Mn3Fe5 (Im-3m)

The starting structure is that of Fe5Co3 (Im-3m), with Co replaced by Mn.

How was it computed?
We optimised the atoms and lattice with plane-wave PBEsol in Quantum ESPRESSO, keeping the symmetry. We then ran rSCAN (VASP) on the result. For comparison we relaxed it with the machine-learned potential PET-OMat-S and PBE (VASP).

Computing times, on virtual CPUs of a shared server
Method | k-points | One run
PBEsol (Quantum ESPRESSO) | 9×9×9 | 2.2 min on 8 CPUs
PBE (VASP) | 9×9×9 | not given
rSCAN (VASP) | 9×9×9 | not given
PET-OMat-S | n/a | under 1 s on 1 CPU
One run is the wall time to compute the 8-atom cell from scratch, at fixed geometry with those k-points, plus any analysis of its bands, orbitals and charges, which differs between methods.

The density of states is a broadened average over interpolated bands, and can be 20% or more from the value at the Fermi level itself. The formation energy's elemental references include antiferromagnetic fcc Mn. The spins were started parallel, and another order may lie lower.

Where are the atoms?
{"space_group": "Im-3m (No. 229)", "abc_angstrom": [5.554, 5.554, 5.554], "angles": [90, 90, 90], "sites": [["Mn", "6b", 0, 0, 0.5], ["Fe", "2a", 0, 0, 0], ["Fe", "8c", 0.25, 0.25, 0.25]]}

What does the calculation predict?
Formation energy (eV/atom): PBEsol gives 0.089, PET-OMat-S gives 0.066, PBE gives 0.083
Spin moment per atom (μB): PBEsol gives 1.70, rSCAN gives 1.84, PBE gives 1.72
Volume per atom (Å³): PBEsol gives 10.71, PET-OMat-S gives 11.18, PBE gives 11.14
Bulk modulus (GPa): PET-OMat-S gives 210
Density of states at E_F (states/eV per atom): PBEsol gives 1.22, rSCAN gives 0.91, PBE gives 1.18

It has no band gap in PBEsol, and the states at the Fermi level are mainly Mn d and Fe d.

What is known of its stability?
At 0 K, PET-OMat-S finds no imaginary vibration in a supercell of 64 atoms. In PBEsol it is unstable against its elements.